Computed properties of HfRe (Pm-3m)

This crystal was built from TiRe (Pm-3m) by replacing Ti by Hf.

Method
r2SCAN: meta-GGA DFT (our DFT code), gave the structure
PBEsol: plane-wave DFT (our DFT code), relaxed for itself

Computing times, on virtual CPUs of a shared AMD EPYC server
Method | k-points | One run
r2SCAN (our DFT code) | 11×11×11 | 16 s on 1 CPU
PBEsol (our DFT code) | 11×11×11 | 12 s on 1 CPU
r2SCAN+SOC (our DFT code) | 11×11×11 | 20 s on 1 CPU
HSE06 (our DFT code) | 10×10×10 | 34 s on 2 CPUs
RPA@r2SCAN (VASP) | n/a | not given
One run is the wall time to compute the 2-atom cell from scratch, at fixed geometry with those k-points, plus any analysis of its bands, orbitals and charges, which differs between methods. The RPA's time for a cell covers about twenty starts of its program, on the primitive cell and several k-meshes, which count as one run.

The plasma energy is the unscreened one, from the bands' slopes on the Fermi surface, which was sampled on a fine grid of its own, and not on the k-mesh. It is not the plasmon's energy, which is shifted by transitions between bands. Among metals that have been measured, Drude fits to optical data mostly come within 10% of such values for simple and noble metals. They are up to about 40% lower for transition metals and their compounds, and lower still for strongly correlated ones. Spin-orbit coupling can matter with Hf and Re: in tests on metals with 5d elements, it lowered the plasma energy by 5% typically and 17% at most. The resistivity is only the part that phonons cause in a perfect, ordered crystal, by the Boltzmann equation with harmonic phonons and no thermal expansion. ABINIT's is scaled to our DFT code's PBEsol plasma energy. In tests, half of 74 compounds measured 1.1 to 2 times r2SCAN's value, or 1.2 to 2.1 times PBEsol's, in part from their defects. A quarter measured more, carbides often several times as much, and a few about a third less than was computed. Spin-orbit coupling is left out, and can matter with Hf or Re: in tests with Ta, W, Re, Ir and Pt, leaving it out put the resistivity 4 to 36% low.

Properties
Property | Method and value
Formation energy (eV/atom) | r2SCAN gives −0.328, PBEsol gives −0.277
Volume per atom (Å³) | r2SCAN gives 17.38, PBEsol gives 17.04
Resistivity from phonons at 300 K (mean over directions), in μΩ cm | r2SCAN gives 5.78, PBEsol gives 4.79
Drude plasma energy (mean over directions), in eV | r2SCAN gives 7.62, PBEsol gives 7.77

It has no band gap in r2SCAN, and the states at the Fermi level are mainly Re d and Hf d. It has none in HSE06 either.

Stability
At 0 K, r2SCAN finds no imaginary vibration in a supercell of 128 atoms. The RPA's numerical error is about 5 meV per atom in a crystal with a clear gap and 15 in one without, or at times three times that, so it doesn't resolve smaller differences. In RPA@r2SCAN (VASP), at the r2SCAN geometry, this crystal's formation energy from the elements is −0.299 eV/atom.

Structure
The crystal is cubic, Pm-3m (No. 221), with a = 3.263 Å. Its sites are Hf 1a (0, 0, 0); Re 1b (1/2, 1/2, 1/2).